Relaxed structures: Sr3Mg2Cu2As4

In Sr3Mg2Cu2As4, every Cu atom was replaced by Li or Ag. Each began in the structure of Sr3Mg2Cu2As4, and the atoms and the lattice relaxed within its symmetry.

Sr3Mg2Cu2As4 (P-3m1), relaxed in HSE06 (VASP):
{"group": "P-3m1", "cell": {"a": 4.348, "c": 15.991}, "sites": [["As", "2d", "1/3", "2/3", 0.1327], ["As", "2d", "1/3", "2/3", 0.6111], ["Cu", "2d", "1/3", "2/3", 0.8669], ["Mg", "2d", "1/3", "2/3", 0.4404], ["Sr", "1a", 0, 0, 0], ["Sr", "2c", 0, 0, 0.2654]]}

Sr3Mg2Cu2As4 (P-3m1), relaxed in PBEsol (VASP):
{"group": "P-3m1", "cell": {"a": 4.293, "c": 15.8}, "sites": [["As", "2d", "1/3", "2/3", 0.1321], ["As", "2d", "1/3", "2/3", 0.6134], ["Cu", "2d", "1/3", "2/3", 0.8672], ["Mg", "2d", "1/3", "2/3", 0.4401], ["Sr", "1a", 0, 0, 0], ["Sr", "2c", 0, 0, 0.2643]]}

Sr3Mg2Cu2As4 (P-3m1), relaxed in BEEF-vdW (VASP):
{"group": "P-3m1", "cell": {"a": 4.384, "c": 16.071}, "sites": [["As", "2d", "1/3", "2/3", 0.1326], ["As", "2d", "1/3", "2/3", 0.6118], ["Cu", "2d", "1/3", "2/3", 0.8671], ["Mg", "2d", "1/3", "2/3", 0.4407], ["Sr", "1a", 0, 0, 0], ["Sr", "2c", 0, 0, 0.2651]]}

Sr3Mg2Cu2As4 (P-3m1), relaxed in r2SCAN+rVV10 (VASP):
{"group": "P-3m1", "cell": {"a": 4.307, "c": 15.909}, "sites": [["As", "2d", "1/3", "2/3", 0.1325], ["As", "2d", "1/3", "2/3", 0.6115], ["Cu", "2d", "1/3", "2/3", 0.8671], ["Mg", "2d", "1/3", "2/3", 0.4404], ["Sr", "1a", 0, 0, 0], ["Sr", "2c", 0, 0, 0.2649]]}

Sr3Mg2Li2As4 (P-3m1), relaxed in PBEsol (VASP):
{"group": "P-3m1", "cell": {"a": 4.431, "c": 15.394}, "sites": [["As", "2d", "1/3", "2/3", 0.1311], ["As", "2d", "1/3", "2/3", 0.6146], ["Li", "2d", "1/3", "2/3", 0.8693], ["Mg", "2d", "1/3", "2/3", 0.4382], ["Sr", "1a", 0, 0, 0], ["Sr", "2c", 0, 0, 0.2636]]}

Sr3Mg2Li2As4 (P-3m1), relaxed in r2SCAN (VASP):
{"group": "P-3m1", "cell": {"a": 4.444, "c": 15.621}, "sites": [["As", "2d", "1/3", "2/3", 0.1317], ["As", "2d", "1/3", "2/3", 0.6122], ["Li", "2d", "1/3", "2/3", 0.8689], ["Mg", "2d", "1/3", "2/3", 0.4391], ["Sr", "1a", 0, 0, 0], ["Sr", "2c", 0, 0, 0.2643]]}

Sr3Mg2Li2As4 (P-3m1), relaxed in BEEF-vdW (VASP):
{"group": "P-3m1", "cell": {"a": 4.479, "c": 15.776}, "sites": [["As", "2d", "1/3", "2/3", 0.1317], ["As", "2d", "1/3", "2/3", 0.6128], ["Li", "2d", "1/3", "2/3", 0.8685], ["Mg", "2d", "1/3", "2/3", 0.4396], ["Sr", "1a", 0, 0, 0], ["Sr", "2c", 0, 0, 0.2643]]}

Sr3Mg2Li2As4 (P-3m1), relaxed in r2SCAN+rVV10 (VASP):
{"group": "P-3m1", "cell": {"a": 4.435, "c": 15.553}, "sites": [["As", "2d", "1/3", "2/3", 0.1318], ["As", "2d", "1/3", "2/3", 0.6126], ["Li", "2d", "1/3", "2/3", 0.8681], ["Mg", "2d", "1/3", "2/3", 0.4389], ["Sr", "1a", 0, 0, 0], ["Sr", "2c", 0, 0, 0.2643]]}

Sr3Mg2Ag2As4 (P-3m1), relaxed in PBEsol (VASP):
{"group": "P-3m1", "cell": {"a": 4.457, "c": 15.613}, "sites": [["Ag", "2d", "1/3", "2/3", 0.8658], ["As", "2d", "1/3", "2/3", 0.1331], ["As", "2d", "1/3", "2/3", 0.6127], ["Mg", "2d", "1/3", "2/3", 0.4392], ["Sr", "1a", 0, 0, 0], ["Sr", "2c", 0, 0, 0.2666]]}

Sr3Mg2Ag2As4 (P-3m1), relaxed in BEEF-vdW (VASP):
{"group": "P-3m1", "cell": {"a": 4.558, "c": 15.928}, "sites": [["Ag", "2d", "1/3", "2/3", 0.866], ["As", "2d", "1/3", "2/3", 0.1339], ["As", "2d", "1/3", "2/3", 0.611], ["Mg", "2d", "1/3", "2/3", 0.4402], ["Sr", "1a", 0, 0, 0], ["Sr", "2c", 0, 0, 0.2676]]}

Sr3Mg2Ag2As4 (P-3m1), relaxed in r2SCAN+rVV10 (VASP):
{"group": "P-3m1", "cell": {"a": 4.477, "c": 15.697}, "sites": [["Ag", "2d", "1/3", "2/3", 0.8663], ["As", "2d", "1/3", "2/3", 0.1333], ["As", "2d", "1/3", "2/3", 0.6112], ["Mg", "2d", "1/3", "2/3", 0.4395], ["Sr", "1a", 0, 0, 0], ["Sr", "2c", 0, 0, 0.2668]]}
